Relaxed structures: Cu4Ge

In Cu4Ge, a fraction x of the Ge atoms was replaced by Si. Every composition used one cell of 10 atoms with 2 of these sites, and the atoms and the lattice relaxed.

Cu4Ge (I4/m), relaxed in r2SCAN (our DFT code):
{"group": "I4/m", "cell": {"a": 5.729, "c": 3.702}, "sites": [["Cu", "8h", 0.104, 0.6956, 0.5], ["Ge", "2a", 0, 0, 0]]}

Cu4Ge (I4/m), relaxed in PBEsol (our DFT code):
{"group": "I4/m", "cell": {"a": 5.709, "c": 3.685}, "sites": [["Cu", "8h", 0.1034, 0.3044, 0.5], ["Ge", "2a", 0, 0, 0]]}

Cu4Ge (I4/m), relaxed in optB86b-vdW (VASP):
{"group": "I4/m", "cell": {"a": 5.763, "c": 3.725}, "sites": [["Cu", "8h", 0.1032, 0.6955, 0.5], ["Ge", "2a", 0, 0, 0]]}

Cu4Ge (I4/m), relaxed in r2SCAN-L (VASP):
{"group": "I4/m", "cell": {"a": 5.782, "c": 3.737}, "sites": [["Cu", "8h", 0.1041, 0.6952, 0.5], ["Ge", "2a", 0, 0, 0]]}

Cu4Ge (I4/m), relaxed in r2SCAN+SOC (our DFT code):
{"group": "I4/m", "cell": {"a": 5.728, "c": 3.703}, "sites": [["Cu", "8h", 0.1039, 0.6957, 0.5], ["Ge", "2a", 0, 0, 0]]}

Cu4Ge (I4/m), relaxed in HSE06 (our DFT code):
{"group": "I4/m", "cell": {"a": 5.781, "c": 3.759}, "sites": [["Cu", "8h", 0.1065, 0.6964, 0.5], ["Ge", "2a", 0, 0, 0]]}

Cu4Ge (I4/m), relaxed in HSEsol (our DFT code):
{"group": "I4/m", "cell": {"a": 5.709, "c": 3.703}, "sites": [["Cu", "8h", 0.1058, 0.6964, 0.5], ["Ge", "2a", 0, 0, 0]]}

Cu4Ge (I4/m), relaxed in WC (SIESTA):
{"group": "I4/m", "cell": {"a": 5.724, "c": 3.699}, "sites": [["Cu", "8h", 0.1015, 0.6947, 0.5], ["Ge", "2a", 0, 0, 0]]}

Cu8SiGe (P4/m), relaxed in PBEsol (our DFT code):
{"group": "P4/m", "cell": {"a": 5.664, "c": 3.659}, "sites": [["Cu", "4j", 0.1939, 0.6095, 0], ["Cu", "4k", 0.1009, 0.2993, 0.5], ["Ge", "1d", 0.5, 0.5, 0.5], ["Si", "1a", 0, 0, 0]]}

Cu8SiGe (P4/m), relaxed in optB86b-vdW (VASP):
{"group": "P4/m", "cell": {"a": 5.718, "c": 3.701}, "sites": [["Cu", "4j", 0.1937, 0.6097, 0], ["Cu", "4k", 0.1008, 0.2997, 0.5], ["Ge", "1d", 0.5, 0.5, 0.5], ["Si", "1a", 0, 0, 0]]}

Cu8SiGe (P4/m), relaxed in r2SCAN-L (VASP):
{"group": "P4/m", "cell": {"a": 5.728, "c": 3.71}, "sites": [["Cu", "4j", 0.1931, 0.6106, 0], ["Cu", "4k", 0.1013, 0.299, 0.5], ["Ge", "1d", 0.5, 0.5, 0.5], ["Si", "1a", 0, 0, 0]]}

Cu8SiGe (P4/m), relaxed in r2SCAN+SOC (our DFT code):
{"group": "P4/m", "cell": {"a": 5.677, "c": 3.678}, "sites": [["Cu", "4j", 0.1937, 0.6104, 0], ["Cu", "4k", 0.1014, 0.299, 0.5], ["Ge", "1d", 0.5, 0.5, 0.5], ["Si", "1a", 0, 0, 0]]}

Cu8SiGe (P4/m), relaxed in HSE06 (our DFT code):
{"group": "P4/m", "cell": {"a": 5.732, "c": 3.733}, "sites": [["Cu", "4j", 0.1945, 0.6127, 0], ["Cu", "4k", 0.1039, 0.2991, 0.5], ["Ge", "1d", 0.5, 0.5, 0.5], ["Si", "1a", 0, 0, 0]]}

Cu8SiGe (P4/m), relaxed in HSEsol (our DFT code):
{"group": "P4/m", "cell": {"a": 5.663, "c": 3.681}, "sites": [["Cu", "4j", 0.1947, 0.6116, 0], ["Cu", "4k", 0.1038, 0.2993, 0.5], ["Ge", "1d", 0.5, 0.5, 0.5], ["Si", "1a", 0, 0, 0]]}

Cu8SiGe (P4/m), relaxed in WC (SIESTA):
{"group": "P4/m", "cell": {"a": 5.672, "c": 3.676}, "sites": [["Cu", "4j", 0.1929, 0.6091, 0], ["Cu", "4k", 0.0996, 0.2999, 0.5], ["Ge", "1d", 0.5, 0.5, 0.5], ["Si", "1a", 0, 0, 0]]}

Cu4Si (I4/m), relaxed in r2SCAN (our DFT code):
{"group": "I4/m", "cell": {"a": 5.629, "c": 3.647}, "sites": [["Cu", "8h", 0.1071, 0.6993, 0.5], ["Si", "2a", 0, 0, 0]]}

Cu4Si (started in I4/m), relaxed in PBEsol (our DFT code):
{"group": "C2/m", "cell": {"a": 7.941, "b": 3.63, "c": 5.614, "beta": 134.96}, "sites": [["Cu", "4i", 0.1063, 0.5, 0.8055], ["Cu", "4i", 0.199, 0, 0.5927], ["Si", "2a", 0, 0, 0]]}

Cu4Si (I4/m), relaxed in r2SCAN-L (VASP):
{"group": "I4/m", "cell": {"a": 5.671, "c": 3.676}, "sites": [["Cu", "8h", 0.1073, 0.6993, 0.5], ["Si", "2a", 0, 0, 0]]}

Cu4Si (I4/m), relaxed in r2SCAN+SOC (our DFT code):
{"group": "I4/m", "cell": {"a": 5.626, "c": 3.65}, "sites": [["Cu", "8h", 0.1071, 0.6993, 0.5], ["Si", "2a", 0, 0, 0]]}

Cu4Si (I4/m), relaxed in HSEsol (our DFT code):
{"group": "I4/m", "cell": {"a": 5.62, "c": 3.654}, "sites": [["Cu", "8h", 0.1087, 0.6991, 0.5], ["Si", "2a", 0, 0, 0]]}
